Computed properties of Mg3Cd3Pt4Au2 (I4/mmm)

This crystal was derived from Mg3Pt2Au (P4/mmm) by replacing 50% of the Mg by Cd in an ordered pattern.

The geometry is from r2SCAN (our DFT code, 500 eV cutoff) under symmetry constraints. Values from the hybrid HSE06 (our DFT code), PBEsol (our DFT code) and the machine-learned potential PET-OMat-S follow a separate relaxation.

Computing times, on virtual CPUs of a shared AMD EPYC server
Method | k-points | One run
r2SCAN (our DFT code) | 7×7×7 | 92 s on 1 CPU
r2SCAN (VASP) | 7×7×7 | not given
PBEsol (our DFT code) | 7×7×7 | 49 s on 1 CPU
r2SCAN+SOC (our DFT code) | 7×7×7 | 1.7 min on 2 CPUs
MS0 (VASP) | 7×7×7 | not given
HSE06 (our DFT code) | 7×7×7 | 38 s on 16 CPUs
PET-OMat-S | n/a | under 1 s on 1 CPU
One run is the wall time to compute the 12-atom cell from scratch, at fixed geometry with those k-points, plus any analysis of its bands, orbitals and charges, which differs between methods.

HSE06 tends to make a metal's bands too wide and its moments too large, so a GGA is often nearer to measurement. The density of states is a broadened average over interpolated bands, and can be 20% or more from the value at the Fermi level itself.

The crystal is tetragonal, I4/mmm (No. 139), with a = 4.223 Å, c = 22.771 Å. Its sites are Mg 2a (0, 0, 0), 4e (0, 0, 0.3416); Cd 2b (0, 0, 1/2), 4e (0, 0, 0.1623); Pt 8g (0, 1/2, 0.0815); Au 4d (0, 1/2, 1/4).

At 0 K, r2SCAN finds no imaginary vibration at the zone centre.

Property | r2SCAN | HSE06 | PBEsol | PET-OMat-S
Formation energy (eV/atom) | −0.565 | −0.614 | −0.519 | −0.525
Volume per atom (Å³) | 16.92 | 17.00 | 16.59 | 17.42
Bulk modulus (GPa) | n/a | n/a | 134 | 113
Density of states within 0.4 eV of E_F (states/eV per atom) | 0.26 | 0.23 | 0.28 | n/a
Shear modulus (GPa) | n/a | n/a | 47 | 39
Debye temperature from elasticity (K) | n/a | n/a | 247 | 228

It has no band gap in r2SCAN. It has none in HSE06 either.